Relaxed structures: AgAl

The amount of Si in strained AgAl was varied, by putting it in place of one Al atom in cells of 36, 24 and 16 atoms. In each cell the atoms and the lattice normal to the strained plane relaxed.

AgAl (P-6m2), under -0.8% of biaxial strain in the (0001) plane, relaxed in LDA (VASP):
{"group": "P-6m2", "cell": {"a": 2.874, "c": 4.362}, "sites": [["Ag", "1a", 0, 0, 0], ["Al", "1f", "2/3", "1/3", 0.5]]}

Si substituting for Al in AgAl (P-6m2), under -0.8% of biaxial strain in the (0001) plane, 5.56% Si, relaxed in LDA (VASP):
{"group": "P-6m2", "cell": {"a": 8.622, "c": 8.744}, "sites": [["Ag", "6n", 0.1111, 0.5556, 0.2479], ["Ag", "6n", 0.1114, 0.2228, 0.254], ["Ag", "6n", 0.4445, 0.2223, 0.25], ["Al", "1b", 0, 0, 0.5], ["Al", "1c", "1/3", "2/3", 0], ["Al", "1d", "1/3", "2/3", 0.5], ["Al", "1e", "2/3", "1/3", 0], ["Al", "1f", "2/3", "1/3", 0.5], ["Al", "6l", 0.3303, 0.0002, 0], ["Al", "6m", 0.0006, 0.3357, 0.5], ["Si", "1a", 0, 0, 0]]}

Si substituting for Al in AgAl (P-6m2), under -0.8% of biaxial strain in the (0001) plane, 8.33% Si, relaxed in LDA (VASP):
{"group": "R32", "cell": {"a": 9.956, "c": 13.098}, "sites": [["Ag", "9e", 0, 0.1669, 0.5], ["Ag", "9e", 0, 0.6674, 0.5], ["Ag", "18f", 0.0008, 0.1674, 0.83], ["Al", "6c", 0, 0, 0.3347], ["Al", "9d", 0, 0.4987, 0], ["Al", "18f", 0.0053, 0.5029, 0.667], ["Si", "3a", 0, 0, 0]]}

Si substituting for Al in AgAl (P-6m2), under -0.8% of biaxial strain in the (0001) plane, 12.5% Si, relaxed in LDA (VASP):
{"group": "P-6m2", "cell": {"a": 5.748, "c": 8.71}, "sites": [["Ag", "2i", "2/3", "1/3", 0.2492], ["Ag", "6n", 0.167, 0.334, 0.2517], ["Al", "1b", 0, 0, 0.5], ["Al", "3j", 0.0008, 0.5004, 0], ["Al", "3k", 0.0004, 0.5002, 0.5], ["Si", "1a", 0, 0, 0]]}
